Relaxed structures: In2Ga2STe5

One point defect at a time was put into In2Ga2STe5: In vacancy (next to 1 S and 3 Te); Te vacancy (next to 2 In). The perfect cell has 30 atoms. Its lattice was held, and the atoms relaxed.

A neutral In vacancy (next to 1 S and 3 Te) in In2Ga2STe5 (Cm), 30-atom cell, relaxed in r2SCAN:
29
Lattice="7.0601 -6.307 0.088 7.0601 6.307 0.088 -5.2875 0 11.0575" pbc="T T T"
Te 6.369 0 1.285
Te 6.399 -4.219 1.373
Te 6.399 4.219 1.373
Ga 3.831 0 1.787
Ga 3.866 -4.218 1.978
Ga 3.866 4.218 1.978
Te 3.205 -2.028 3.416
Te 3.205 2.028 3.416
Ga 7.622 -4.221 3.645
Ga 7.632 0 3.564
Ga 7.622 4.221 3.645
Te 10.268 0 3.664
Te -0.331 0 5.02
Te 6.858 -2.083 5.056
Te 6.858 2.083 5.056
Te 3.845 -3.153 6.989
Te 3.845 3.153 6.989
Te 3.813 0 7.266
In 1.283 -4.209 7.418
In 1.283 4.209 7.418
In 1.074 0 7.51
S 0.438 -2.141 8.748
S 7.975 0 8.725
S 0.438 2.141 8.748
In 5.067 -3.928 9.426
In 5.067 3.928 9.426
Te -2.926 0 10.617
Te 4.26 -1.823 10.986
Te 4.26 1.823 10.986

A neutral In vacancy (next to 1 S and 3 Te) in In2Ga2STe5 (Cm), 30-atom cell, relaxed in PBEsol:
29
Lattice="6.9223 -6.2342 0.1003 6.9223 6.2342 0.1003 -5.1616 0 10.7827" pbc="T T T"
Te 6.34 -4.135 1.248
Te 6.267 0 1.154
Te 6.34 4.135 1.248
Ga 3.749 0 1.719
Ga 3.835 -4.176 1.951
Ga 3.835 4.176 1.951
Te 3.211 -1.998 3.403
Ga 7.515 0 3.438
Te 3.211 1.998 3.403
Ga 7.504 -4.163 3.547
Ga 7.504 4.163 3.547
Te 10.131 0 3.684
Te 6.667 -2.045 4.933
Te -0.37 0 4.879
Te 6.667 2.045 4.933
Te 3.81 -3.096 6.776
Te 3.81 3.096 6.776
Te 3.799 0 7.089
In 1.259 -4.157 7.245
In 1.259 4.157 7.245
In 1.064 0 7.338
S 0.479 -2.113 8.629
S 7.87 0 8.611
S 0.479 2.113 8.629
In 4.954 -3.887 9.228
In 4.954 3.887 9.228
Te -2.999 0 10.371
Te 4.09 -1.79 10.779
Te 4.09 1.79 10.779

A neutral Te vacancy (next to 2 In) in In2Ga2STe5 (Cm), 30-atom cell, relaxed in r2SCAN:
29
Lattice="7.0601 -6.307 0.088 7.0601 6.307 0.088 -5.2875 0 11.0575" pbc="T T T"
Te 6.434 -4.249 1.441
Te 6.42 0 1.37
Te 6.434 4.249 1.441
Ga 3.925 -4.256 1.931
Ga 3.914 0 1.921
Ga 3.925 4.256 1.931
Te 3.194 -2.116 3.409
Te 3.194 2.116 3.409
Te 10.249 0 3.575
Ga 7.606 -4.241 3.724
Ga 7.586 0 3.665
Ga 7.606 4.241 3.724
Te 6.772 -2.106 5.127
Te 6.772 2.106 5.127
Te 0.086 0 5.306
Te 3.802 -4.023 6.897
Te 3.802 4.023 6.897
In 8.194 -2.075 7.596
In 8.194 2.075 7.596
In 1.835 0 7.691
S 7.129 0 8.691
S 0.601 -2.115 8.812
S 0.601 2.115 8.812
In 4.537 0 9.019
In -1.874 -2.093 9.179
In -1.874 2.093 9.179
Te -2.853 0 10.774
Te 4.189 -2.135 10.894
Te 4.189 2.135 10.894

A neutral Te vacancy (next to 2 In) in In2Ga2STe5 (Cm), 30-atom cell, relaxed in PBEsol:
29
Lattice="6.9223 -6.2342 0.1003 6.9223 6.2342 0.1003 -5.1616 0 10.7827" pbc="T T T"
Te 6.345 -4.196 1.325
Te 6.344 0 1.269
Te 6.345 4.196 1.325
Ga 3.849 -4.214 1.889
Ga 3.845 0 1.877
Ga 3.849 4.214 1.889
Te 3.179 -2.091 3.408
Te 3.179 2.091 3.408
Ga 7.461 -4.196 3.634
Ga 7.464 0 3.591
Te 10.115 0 3.606
Ga 7.461 4.196 3.634
Te 6.569 -2.083 5.019
Te 6.569 2.083 5.019
Te -0.012 0 5.187
Te 3.794 -3.948 6.659
Te 3.794 3.948 6.659
In 8.066 -2.056 7.425
In 8.066 2.056 7.425
In 1.821 0 7.473
S 7.062 0 8.579
S 0.659 -2.094 8.679
S 0.659 2.094 8.679
In 4.48 0 8.781
In -1.817 -2.078 8.966
In -1.817 2.078 8.966
Te -2.872 0 10.521
Te 4.021 -2.107 10.666
Te 4.021 2.107 10.666
